Relaxed structures: Mg2ZnO3

A uniaxial stress strained Mg2ZnO3 along [100]. Positive strain is tensile. Indices refer to the conventional cell of the ordered crystal (I4/mmm). On the cubic axes of the simpler crystal in which Mg and Zn aren't told apart, [100] is of the type <110>. The atoms and the rest of the lattice relaxed, so that the only stress is the imposed one.

Mg2ZnO3 (I4/mmm), relaxed in LDA (SIESTA):
{"group": "I4/mmm", "cell": {"a": 2.968, "c": 12.558}, "sites": [["Mg", "4e", 0, 0, 0.1652], ["O", "2a", 0, 0, 0], ["O", "4e", 0, 0, 0.3324], ["Zn", "2b", 0, 0, 0.5]]}

Mg2ZnO3 (I4/mmm), -1.6% uniaxial strain along [100], relaxed in PBEsol (VASP):
{"group": "Immm", "cell": {"a": 2.948, "b": 3.002, "c": 12.746}, "sites": [["Mg", "4i", 0, 0, 0.1656], ["O", "2a", 0, 0, 0], ["O", "4i", 0, 0, 0.3317], ["Zn", "2c", 0, 0, 0.5]]}

Mg2ZnO3 (I4/mmm), -1.6% uniaxial strain along [100], relaxed in LDA (SIESTA):
{"group": "Immm", "cell": {"a": 2.921, "b": 2.976, "c": 12.615}, "sites": [["Mg", "4i", 0, 0, 0.1653], ["O", "2a", 0, 0, 0], ["O", "4i", 0, 0, 0.3323], ["Zn", "2c", 0, 0, 0.5]]}

Mg2ZnO3 (I4/mmm), -0.8% uniaxial strain along [100], relaxed in PBEsol (VASP):
{"group": "Immm", "cell": {"a": 2.972, "b": 2.999, "c": 12.711}, "sites": [["Mg", "4i", 0, 0, 0.1656], ["O", "2a", 0, 0, 0], ["O", "4i", 0, 0, 0.3318], ["Zn", "2c", 0, 0, 0.5]]}

Mg2ZnO3 (I4/mmm), -0.8% uniaxial strain along [100], relaxed in LDA (SIESTA):
{"group": "Immm", "cell": {"a": 2.945, "b": 2.972, "c": 12.587}, "sites": [["Mg", "4i", 0, 0, 0.1652], ["O", "2a", 0, 0, 0], ["O", "4i", 0, 0, 0.3324], ["Zn", "2c", 0, 0, 0.5]]}

Mg2ZnO3 (I4/mmm), +0.8% uniaxial strain along [100], relaxed in PBEsol (VASP):
{"group": "Immm", "cell": {"a": 2.994, "b": 3.02, "c": 12.64}, "sites": [["Mg", "4i", 0, 0, 0.1654], ["O", "2a", 0, 0, 0], ["O", "4i", 0, 0, 0.3318], ["Zn", "2c", 0, 0, 0.5]]}

Mg2ZnO3 (I4/mmm), +0.8% uniaxial strain along [100], relaxed in LDA (SIESTA):
{"group": "Immm", "cell": {"a": 2.965, "b": 2.992, "c": 12.529}, "sites": [["Mg", "4i", 0, 0, 0.1651], ["O", "2a", 0, 0, 0], ["O", "4i", 0, 0, 0.3324], ["Zn", "2c", 0, 0, 0.5]]}

Mg2ZnO3 (I4/mmm), +1.6% uniaxial strain along [100], relaxed in PBEsol (VASP):
{"group": "Immm", "cell": {"a": 2.992, "b": 3.044, "c": 12.604}, "sites": [["Mg", "4i", 0, 0, 0.1654], ["O", "2a", 0, 0, 0], ["O", "4i", 0, 0, 0.3319], ["Zn", "2c", 0, 0, 0.5]]}

Mg2ZnO3 (I4/mmm), +1.6% uniaxial strain along [100], relaxed in LDA (SIESTA):
{"group": "Immm", "cell": {"a": 2.962, "b": 3.016, "c": 12.5}, "sites": [["Mg", "4i", 0, 0, 0.1651], ["O", "2a", 0, 0, 0], ["O", "4i", 0, 0, 0.3325], ["Zn", "2c", 0, 0, 0.5]]}

Mg2ZnO3 (I4/mmm), +1.6% uniaxial strain along [100], other dimensions held, relaxed in PBEsol (VASP):
{"group": "Immm", "cell": {"a": 2.996, "b": 3.044, "c": 12.676}, "sites": [["Mg", "4i", 0, 0, 0.1654], ["O", "2a", 0, 0, 0], ["O", "4i", 0, 0, 0.3319], ["Zn", "2c", 0, 0, 0.5]]}

Mg2ZnO3 (I4/mmm), +1.6% uniaxial strain along [100], other dimensions held, relaxed in LDA (SIESTA):
{"group": "Immm", "cell": {"a": 2.968, "b": 3.016, "c": 12.557}, "sites": [["Mg", "4i", 0, 0, 0.1651], ["O", "2a", 0, 0, 0], ["O", "4i", 0, 0, 0.3325], ["Zn", "2c", 0, 0, 0.5]]}
